Ti6Fe16Sn7 (Fm-3m)

The starting structure is that of Nb6Co16Si7 (Fm-3m), with Co replaced by Fe, Nb replaced by Ti, and Si replaced by Sn.

VASP relaxed the atoms and the lattice in PBE, with PBE PAW potentials (Ti_pv, Fe_pv, Sn_d), a 520 eV cutoff, Gaussian smearing of 0.1 eV and 4×4×4 k-points along the computed cell's own vectors. The spins are collinear and spin–orbit coupling is left out, so no moment has an orbital part. An atom's moment is the part within a sphere round it, so the atoms' moments needn't add up to the cell's. In a test, such moments on V to Ni lay typically 0.2 to 0.4 μB from measured ordered moments.

Computing times, on virtual CPUs of a shared Intel Xeon server
Method | k-points | Work | Runs | Total CPU time
PBE (VASP) | 4×4×4 | 1 cell of 29 atoms, relaxed | 8 | 10 h
A total includes any relaxation, mostly from another method's geometry, and further runs for band edges, spin states, other properties or references, whose cells and meshes can differ.

The PBE formation energy is against the pure elements, each relaxed by the same method, and has no fitted corrections. In a test on known compounds, such values lay typically 0.05 eV per atom from measured enthalpies, and over 0.18 in one case of ten.

The crystal is cubic, Fm-3m (No. 225), with a = 12.309 Å. These and the sites are of the conventional cell, and the computed one has 29 atoms.

Element | Site | Position | Spin moment in PBE (μB)
Ti | 24e | 0, 0, 0.2461 | −0.89
Fe | 32f | 0.1767, 0.1767, 0.1767 | 2.21
Fe | 32f | 0.1227, 0.1227, 0.3773 | 1.84
Sn | 4b | 0, 0, 1/2 | −0.02
Sn | 24d | 0, 1/4, 1/4 | −0.06

Net spin moment of the 29-atom cell: PBE gives 25.18 μB
Formation energy: PBE gives 0.062 eV/atom
Volume: PBE gives 16.08 Å³ per atom

In PBE the state given has antiparallel spins that don't cancel, and no gap or one of under 0.1 eV. Its spins started with sizes of 3 μB on Fe. The crystal was relaxed from a start with parallel spins. No other order was tried, so the true one is left open. The relaxation kept the symmetry of the atoms and their starting spins. Any distortions of under 0.02 Å were then averaged out.

As the formation energy is positive, the crystal is unstable against its elements in this method.